Relaxed structures: HfZrO4

Shear strain was applied to HfZrO4 between [100] and [010]. The strain is the decrease of the right angle between them, in hundredths of a radian. Indices refer to the conventional cell of the ordered crystal (Cmmm). On the tetragonal axes of the simpler crystal in which Zr and Hf aren't told apart, [010] is of the type <110> and [100] is of the type <110>. Only the atoms relaxed in the strained cells.

HfZrO4 (Cmmm), +2.25% shear strain between [100] and [010], relaxed in PBE (VASP):
{"group": "P2/m", "cell": {"a": 4.825, "b": 3.246, "c": 4.935, "beta": 90.13}, "sites": [["Hf", "1h", 0.5, 0.5, 0.5], ["O", "2m", 0.3048, 0, 0.6908], ["O", "2n", 0.1981, 0.5, 0.1939], ["Zr", "1a", 0, 0, 0]]}

HfZrO4 (Cmmm), +4.5% shear strain between [100] and [010], relaxed in PBE (VASP):
{"group": "P2/m", "cell": {"a": 4.77, "b": 3.246, "c": 4.99, "beta": 90.13}, "sites": [["Hf", "1h", 0.5, 0.5, 0.5], ["O", "2m", 0.3024, 0, 0.6886], ["O", "2n", 0.2002, 0.5, 0.1919], ["Zr", "1a", 0, 0, 0]]}

HfZrO4 (Cmmm), +6.75% shear strain between [100] and [010], relaxed in PBE (VASP):
{"group": "P2/m", "cell": {"a": 4.715, "b": 3.246, "c": 5.045, "beta": 90.13}, "sites": [["Hf", "1h", 0.5, 0.5, 0.5], ["O", "2m", 0.2999, 0, 0.6864], ["O", "2n", 0.2026, 0.5, 0.1899], ["Zr", "1a", 0, 0, 0]]}
